Crystal record: KSr2O6I (R-3)

The starting structure is a calculated one from the Alexandria database (agm004953163).

Method
r2SCAN: meta-GGA DFT (our DFT code), gave the structure
HSE06: hybrid DFT (VASP), at the r2SCAN geometry
PBEsol: plane-wave DFT (our DFT code), relaxed for itself

Computing times, on virtual CPUs of a shared AMD EPYC server
Method | k-points | One run
r2SCAN (our DFT code) | 5×5×5 | 35 s on 1 CPU
PBEsol (our DFT code) | 5×5×5 | 19 s on 1 CPU
r2SCAN+D3(BJ) (our DFT code) | 5×5×5 | 17 s on 1 CPU
DD-RSH-CAM (our DFT code) | 3×3×3 | 49 s on 1 CPU
HSE06 (VASP) | 3×3×3 | not given
HSE06+BSE (VASP) | 5×5×5 | not given
One run is the wall time to compute the 10-atom cell from scratch, at fixed geometry with those k-points, plus any analysis of its bands, orbitals and charges, which differs between methods. One run of DD-RSH-CAM (our DFT code) leaves out the run for its permittivity. The time of a method with +BSE in its name includes its semilocal bands and screening, but not the run whose gap it borrows.

Spin-orbit coupling is left out of the properties listed below, though the crystal holds I. The formation energy's elemental references include the I2 molecule.

Structure
data_KSr2O6I
_symmetry_space_group_name_H-M 'R-3'
_symmetry_Int_Tables_number 148
_cell_length_a 6.148
_cell_length_b 6.148
_cell_length_c 14.139
_cell_angle_alpha 90
_cell_angle_beta 90
_cell_angle_gamma 120
loop_
_atom_site_label
_atom_site_fract_x
_atom_site_fract_y
_atom_site_fract_z
O1 0.0705 0.4347 0.2444
K1 0 0 0
Sr1 0 0 0.2632
I1 0 0 0.5

K has 6 O at 2.57 Å; Sr has 6 O at 2.50 to 2.72 Å; I has 6 O at 1.88 Å.

Properties
Property | r2SCAN | HSE06 | PBEsol
Band gap (eV) | 3.60 | 4.69 | 2.77
Formation energy (eV/atom) | −1.937 | n/a | −1.858
Volume per atom (Å³) | 15.43 | n/a | 15.36
Mean static permittivity | 9.9 | n/a | 10.3
Bulk modulus (GPa) | n/a | n/a | 60
Harmonic-mean electron mass (m_e) | 0.596 | n/a | 0.598

In r2SCAN the gap is indirect; the valence edge is mainly O p. The hybrid DD-RSH-CAM in our DFT code disagrees on the band gap, giving 7.09 eV. Excitons were added by the Bethe-Salpeter equation (HSE06+BSE, in VASP), on PBEsol bands moved rigidly to the gap of HSE06. In tests, such excitons' binding energies lay up to 35% above those of published calculations. The ions are held still. In a polar crystal their screening weakens the real binding, at times severalfold if it is well under 1 eV. The equation's k-mesh and limited bands can put its refractive index 5% off, or 10% near the absorption edge. HSE06's gap is often 1 to 3 eV too narrow in a wide-gap crystal, and about 1 eV in a thin film, which puts the excitons too low by as much, and an index up to 15% too high. In HSE06+BSE, the lowest direct exciton's binding energy is 1.77 eV and the mean refractive index at 589 nm is 1.88. The binding energy counts from the smallest direct gap, and that exciton is dark or weak.

Stability
At 0 K, r2SCAN finds no imaginary vibration at the zone centre, though local-orbital LDA in the program SIESTA finds it unstable against strain.